Computed properties of MgCd2SSe2 (P-3m1)

This crystal was built from MgPb2SSe2 (P-3m1; itself made from PbSe by substitution) by replacing Pb by Cd.

VASP relaxed the cell in PBE, with PBE PAW potentials (Mg, S, Se, Cd), a 450 eV cutoff, Gaussian smearing of 0.02 eV. That geometry also served for the hybrid r2SCANh (VASP). A copy was also relaxed with the machine-learned potential PET-OMat-S and r2SCAN (VASP).

Computing times, on virtual CPUs of a shared server
Method | k-points | One run
PBE (VASP) | 7×7×3 | 52 s on 1 CPU
r2SCAN (VASP) | 7×7×3 | 2.2 min on 1 CPU
r2SCANh (VASP) | 4×4×2 | 3.2 min on 2 CPUs
PET-OMat-S | n/a | under 1 s on 1 CPU
One run is the wall time to compute the 6-atom cell from scratch, at fixed geometry with those k-points, plus any analysis of its bands, orbitals and charges, which differs between methods.

The formation energy's elemental references include the S8 molecule.

The crystal is trigonal (P-3m1). Its primitive cell in extended XYZ format, in Å:
6
Lattice="1.9763 -3.4231 0 1.9763 3.4231 0 0 0 9.6668" pbc="T T T"
Mg 0 0 4.833
S 0 0 0
Se 1.976 1.141 3.276
Se 1.976 -1.141 6.391
Cd 1.976 1.141 8.097
Cd 1.976 -1.141 1.57

Mg has 6 Se at 2.76 Å; Cd has 3 S at 2.77 and 3 Se at 2.85 Å.

Property | Method and value
Band gap (eV) | PBE gives 0.37, r2SCANh gives 1.42, r2SCAN gives 0.88
Formation energy (eV/atom) | PBE gives −0.723, PET-OMat-S gives −0.727
Volume per atom (Å³) | PBE gives 21.80, PET-OMat-S gives 21.83, r2SCAN gives 21.29
Bulk modulus (GPa) | PBE gives 65, PET-OMat-S gives 66
Harmonic-mean electron mass (m_e) | PBE gives 0.218
Harmonic-mean hole mass (m_e) | PBE gives 0.40
Shear modulus (GPa) | PBE gives 33, PET-OMat-S gives 34

In PBE the gap is indirect; the valence edge is mainly Se p; the conduction edge is mainly Cd s.

At 0 K, PBE finds no imaginary vibration at the zone centre.